Relaxed structures: BaRh4Sn6

Films of BaRh4Sn6 with (001) faces were cut to different thicknesses. Each has the bulk's composition, and bare surfaces. Indices refer to the conventional cell of the ordered crystal (I-42m). The in-plane lattice was held at the bulk's, and all atoms relaxed.

BaRh4Sn6 (I-42m), relaxed in PBEsol:
{"group": "I-42m", "cell": {"a": 7.021, "c": 9.629}, "sites": [["Ba", "2a", 0, 0, 0], ["Rh", "8i", 0.1718, 0.1718, 0.4166], ["Sn", "4c", 0, 0.5, 0], ["Sn", "8i", 0.177, 0.177, 0.6981]]}

The (001) surface of BaRh4Sn6 (I-42m), 4.8 Å film, relaxed in r2SCAN:
11
Lattice="7.0822 0 0 0 7.0822 0 0 0 16.816" pbc="T T F"
Sn 5.988 1.094 6.375
Sn 1.094 5.988 6.375
Rh 1.255 1.255 7.821
Rh 5.827 5.827 7.821
Sn 3.541 0 8.408
Sn 0 3.541 8.408
Ba 3.541 3.541 8.408
Rh 5.827 1.255 8.995
Rh 1.255 5.827 8.995
Sn 1.094 1.094 10.441
Sn 5.988 5.988 10.441

The (001) surface of BaRh4Sn6 (I-42m), 4.8 Å film, relaxed in PBEsol:
11
Lattice="7.021 0 0 0 7.021 0 0 0 16.816" pbc="T T F"
Sn 5.925 1.096 6.374
Sn 1.096 5.925 6.374
Rh 1.239 1.239 7.815
Rh 5.782 5.782 7.815
Sn 3.51 0 8.408
Sn 0 3.51 8.408
Ba 3.51 3.51 8.408
Rh 5.782 1.239 9.001
Rh 1.239 5.782 9.001
Sn 1.096 1.096 10.442
Sn 5.925 5.925 10.442

The (001) surface of BaRh4Sn6 (I-42m), 9.6 Å film, relaxed in r2SCAN:
22
Lattice="7.0822 0 0 0 7.0822 0 0 0 21.6306" pbc="T T F"
Sn 6.029 1.053 6.365
Sn 1.053 6.029 6.365
Ba 3.541 3.541 7.389
Rh 1.208 1.208 7.86
Rh 5.874 5.874 7.86
Sn 3.541 0 8.328
Sn 0 3.541 8.328
Rh 5.789 1.293 9.162
Rh 1.293 5.789 9.162
Sn 1.128 1.128 10.459
Sn 5.954 5.954 10.459
Sn 4.669 2.413 11.172
Sn 2.413 4.669 11.172
Rh 2.248 2.248 12.469
Rh 4.834 4.834 12.469
Sn 3.541 0 13.303
Sn 0 3.541 13.303
Rh 4.749 2.333 13.771
Rh 2.333 4.749 13.771
Ba 0 0 14.242
Sn 2.488 2.488 15.266
Sn 4.594 4.594 15.266

The (001) surface of BaRh4Sn6 (I-42m), 9.6 Å film, relaxed in PBEsol:
22
Lattice="7.021 0 0 0 7.021 0 0 0 21.6306" pbc="T T F"
Sn 5.964 1.057 6.381
Sn 1.057 5.964 6.381
Ba 3.51 3.51 7.55
Rh 1.215 1.215 7.854
Rh 5.806 5.806 7.854
Sn 3.51 0 8.331
Sn 0 3.51 8.331
Rh 5.764 1.257 9.164
Rh 1.257 5.764 9.164
Sn 1.141 1.141 10.459
Sn 5.88 5.88 10.459
Sn 4.652 2.369 11.171
Sn 2.369 4.652 11.171
Rh 2.254 2.254 12.466
Rh 4.767 4.767 12.466
Sn 3.51 0 13.3
Sn 0 3.51 13.3
Rh 4.725 2.296 13.776
Rh 2.296 4.725 13.776
Ba 0 0 14.081
Sn 2.453 2.453 15.249
Sn 4.568 4.568 15.249

The (001) surface of BaRh4Sn6 (I-42m), 14.4 Å film, relaxed in r2SCAN:
33
Lattice="7.0822 0 0 0 7.0822 0 0 0 26.4452" pbc="T T F"
Sn 6.033 1.049 6.364
Sn 1.049 6.033 6.364
Ba 3.541 3.541 7.107
Rh 1.272 1.272 7.769
Rh 5.81 5.81 7.769
Sn 3.541 0 8.259
Sn 0 3.541 8.259
Rh 5.892 1.19 9.22
Rh 1.19 5.892 9.22
Sn 1.292 1.292 10.325
Sn 5.79 5.79 10.325
Sn 4.721 2.361 11.179
Sn 2.361 4.721 11.179
Rh 2.333 2.333 12.461
Rh 4.749 4.749 12.461
Ba 0 0 13.223
Sn 3.541 0 13.223
Sn 0 3.541 13.223
Rh 4.749 2.333 13.984
Rh 2.333 4.749 13.984
Sn 2.361 2.361 15.267
Sn 4.721 4.721 15.267
Sn 5.79 1.292 16.121
Sn 1.292 5.79 16.121
Rh 1.19 1.19 17.225
Rh 5.892 5.892 17.225
Sn 3.541 0 18.186
Sn 0 3.541 18.186
Rh 5.81 1.272 18.676
Rh 1.272 5.81 18.676
Ba 3.541 3.541 19.339
Sn 1.049 1.049 20.081
Sn 6.033 6.033 20.081

The (001) surface of BaRh4Sn6 (I-42m), 14.4 Å film, relaxed in PBEsol:
33
Lattice="7.021 0 0 0 7.021 0 0 0 26.4452" pbc="T T F"
Sn 5.969 1.052 6.398
Sn 1.052 5.969 6.398
Ba 3.51 3.51 7.287
Rh 1.277 1.277 7.787
Rh 5.744 5.744 7.787
Sn 3.51 0 8.297
Sn 0 3.51 8.297
Rh 5.859 1.162 9.224
Rh 1.162 5.859 9.224
Sn 1.289 1.289 10.352
Sn 5.732 5.732 10.352
Sn 4.694 2.327 11.18
Sn 2.327 4.694 11.18
Rh 2.32 2.32 12.473
Rh 4.701 4.701 12.473
Ba 0 0 13.223
Sn 3.51 0 13.223
Sn 0 3.51 13.223
Rh 4.701 2.32 13.972
Rh 2.32 4.701 13.972
Sn 2.327 2.327 15.265
Sn 4.694 4.694 15.265
Sn 5.732 1.289 16.093
Sn 1.289 5.732 16.093
Rh 1.162 1.162 17.221
Rh 5.859 5.859 17.221
Sn 3.51 0 18.148
Sn 0 3.51 18.148
Rh 5.744 1.277 18.658
Rh 1.277 5.744 18.658
Ba 3.51 3.51 19.158
Sn 1.052 1.052 20.047
Sn 5.969 5.969 20.047
